Relaxed structures: AgIn

In AgIn, every In atom was replaced by Sn or Sb. Each began in the structure of AgIn, and the atoms and the lattice relaxed within its symmetry.

AgIn (P21/m), relaxed in optB88-vdW (VASP):
{"group": "P2_1/m", "cell": {"a": 3.558, "b": 4.57, "c": 5.648, "beta": 107.73}, "sites": [["Ag", "2e", 0.0797, 0.75, 0.1617], ["In", "2e", 0.3545, 0.75, 0.6964]]}

AgIn (P21/m), relaxed in r2SCAN (our DFT code):
{"group": "P2_1/m", "cell": {"a": 3.441, "b": 4.562, "c": 5.593, "beta": 106.98}, "sites": [["Ag", "2e", 0.0809, 0.25, 0.1587], ["In", "2e", 0.3499, 0.25, 0.6908]]}

AgIn (P21/m), relaxed in MS-PBEl (VASP):
{"group": "P2_1/m", "cell": {"a": 3.363, "b": 4.617, "c": 5.584, "beta": 106.88}, "sites": [["Ag", "2e", 0.0784, 0.75, 0.1547], ["In", "2e", 0.3512, 0.75, 0.6861]]}

AgIn (P21/m), relaxed in HSE06 (our DFT code):
{"group": "P2_1/m", "cell": {"a": 3.408, "b": 4.624, "c": 5.601, "beta": 105.68}, "sites": [["Ag", "2e", 0.0774, 0.75, 0.1553], ["In", "2e", 0.3636, 0.75, 0.686]]}

AgIn (P21/m), relaxed in HISS (our DFT code):
{"group": "P2_1/m", "cell": {"a": 3.358, "b": 4.682, "c": 5.438, "beta": 100.9}, "sites": [["Ag", "2e", 0.0733, 0.75, 0.1535], ["In", "2e", 0.4146, 0.75, 0.6845]]}

AgSn (Cmcm), relaxed in PBEsol (our DFT code):
{"group": "Cmcm", "cell": {"a": 3.661, "b": 10.509, "c": 4.453}, "sites": [["Ag", "4c", 0, 0.0832, 0.75], ["Sn", "4c", 0, 0.3553, 0.75]]}

AgSn (Cmcm), relaxed in optB88-vdW (VASP):
{"group": "Cmcm", "cell": {"a": 3.754, "b": 10.756, "c": 4.5}, "sites": [["Ag", "4c", 0, 0.0842, 0.75], ["Sn", "4c", 0, 0.3554, 0.75]]}

AgSn (Cmcm), relaxed in r2SCAN (our DFT code):
{"group": "Cmcm", "cell": {"a": 3.77, "b": 10.531, "c": 4.472}, "sites": [["Ag", "4c", 0, 0.0846, 0.75], ["Sn", "4c", 0, 0.358, 0.75]]}

AgSn (Cmcm), relaxed in MS-PBEl (VASP):
{"group": "Cmcm", "cell": {"a": 3.677, "b": 10.587, "c": 4.472}, "sites": [["Ag", "4c", 0, 0.0837, 0.75], ["Sn", "4c", 0, 0.3547, 0.75]]}

AgSn (Cmcm), relaxed in HSE06 (our DFT code):
{"group": "Cmcm", "cell": {"a": 3.54, "b": 10.83, "c": 4.626}, "sites": [["Ag", "4c", 0, 0.0809, 0.75], ["Sn", "4c", 0, 0.35, 0.75]]}

AgSn (Cmcm), relaxed in HISS (our DFT code):
{"group": "Cmcm", "cell": {"a": 3.527, "b": 10.8, "c": 4.632}, "sites": [["Ag", "4c", 0, 0.0807, 0.75], ["Sn", "4c", 0, 0.35, 0.75]]}

AgSb (P21/m), relaxed in PBEsol (our DFT code):
{"group": "P2_1/m", "cell": {"a": 4.785, "b": 3.27, "c": 5.687, "beta": 104.51}, "sites": [["Ag", "2e", 0.1795, 0.25, 0.1873], ["Sb", "2e", 0.2957, 0.25, 0.7082]]}

AgSb (P21/m), relaxed in optB88-vdW (VASP):
{"group": "P2_1/m", "cell": {"a": 4.835, "b": 3.375, "c": 5.809, "beta": 104.76}, "sites": [["Ag", "2e", 0.1826, 0.25, 0.1886], ["Sb", "2e", 0.2931, 0.25, 0.7099]]}

AgSb (P21/m), relaxed in r2SCAN (our DFT code):
{"group": "P2_1/m", "cell": {"a": 4.819, "b": 3.328, "c": 5.794, "beta": 104.83}, "sites": [["Ag", "2e", 0.1864, 0.25, 0.1894], ["Sb", "2e", 0.2873, 0.25, 0.7108]]}

AgSb (P21/m), relaxed in MS-PBEl (VASP):
{"group": "P2_1/m", "cell": {"a": 4.788, "b": 3.306, "c": 5.724, "beta": 104.68}, "sites": [["Ag", "2e", 0.182, 0.25, 0.1902], ["Sb", "2e", 0.2935, 0.25, 0.7102]]}

AgSb (P21/m), relaxed in HSE06 (our DFT code):
{"group": "P2_1/m", "cell": {"a": 4.896, "b": 3.231, "c": 5.844, "beta": 104.19}, "sites": [["Ag", "2e", 0.1847, 0.25, 0.1856], ["Sb", "2e", 0.2875, 0.25, 0.704]]}

AgSb (P21/m), relaxed in HISS (our DFT code):
{"group": "P2_1/m", "cell": {"a": 4.9, "b": 3.218, "c": 5.851, "beta": 104.32}, "sites": [["Ag", "2e", 0.1859, 0.25, 0.1853], ["Sb", "2e", 0.285, 0.25, 0.704]]}
